Crystal record: In4Ga2P3As3 (Pmm2)

This crystal was built from In4Ga2P3Sb3 (Pmm2; itself made from InSb by substitution) by replacing Sb by As.

How was it computed?
Structure relaxed by r2SCAN in our DFT code. Relaxed separately: the hybrid HSE06 (our DFT code).

Computing times, on virtual CPUs of a shared AMD EPYC server
Method | k-points | One run
r2SCAN (our DFT code) | 7×7×2 | 2.6 min on 1 CPU
HSE06 (our DFT code) | 7×7×2 | 3.2 min on 6 CPUs
One run is the wall time to compute the 12-atom cell from scratch, at fixed geometry with those k-points, plus any analysis of its bands, orbitals and charges, which differs between methods.

The formation energy's elemental references include orthorhombic P. For the thermal conductivity, force constants were fitted to randomly displaced supercells, with k-meshes of their own, for the phonons' Boltzmann equation with three-phonon, four-phonon and isotope scattering. The crystal is perfect, ordered and at its 0 K volume, and conduction and scattering by electrons are left out. With r2SCAN or PBEsol, half of about 90 measured crystals came within a fifth and nine in ten within a factor of 2, not counting the softest and most anharmonic, for which no value is given. A random alloy can conduct several times less than an ordered one, and tens of times less if its masses differ widely. A learned potential lacks long-range dipole forces, and is typically 10 to 25% from DFT.

Where are the atoms?
The crystal is orthorhombic (Pmm2). Its primitive cell in POSCAR format:
In4Ga2P3As3
1.0
4.1326 0 0
0 4.132 0
0 0 17.6619
P Ga In As
3 2 4 3
Direct
0.5 0 0.2599
0 0.5 0.4295
0.5 0 0.573
0.5 0.5 0.5012
0.5 0.5 0.8263
0 0 0.9948
0.5 0.5 0.1752
0 0 0.3445
0 0 0.6581
0 0.5 0.7489
0.5 0 0.9038
0 0.5 0.0849

What is known of its stability?
At 0 K, r2SCAN finds no imaginary vibration at the zone centre.

What does the calculation predict?
Method | Band gap (eV) | Formation energy (eV/atom) | Volume per atom (Å³) | Mean lattice thermal conductivity at 300 K (W/(m K))
r2SCAN | 0.62 | −0.392 | 25.13 | 17.47
HSE06 | 0.94 | −0.369 | 25.17 | n/a

In r2SCAN the gap is direct; the valence edge is mainly As p and P p. Local-orbital optB88-vdW in the program CP2K disagrees on the band gap, giving 0.05 eV. PBEsol in our DFT code disagrees on the band gap, giving 0.16 eV.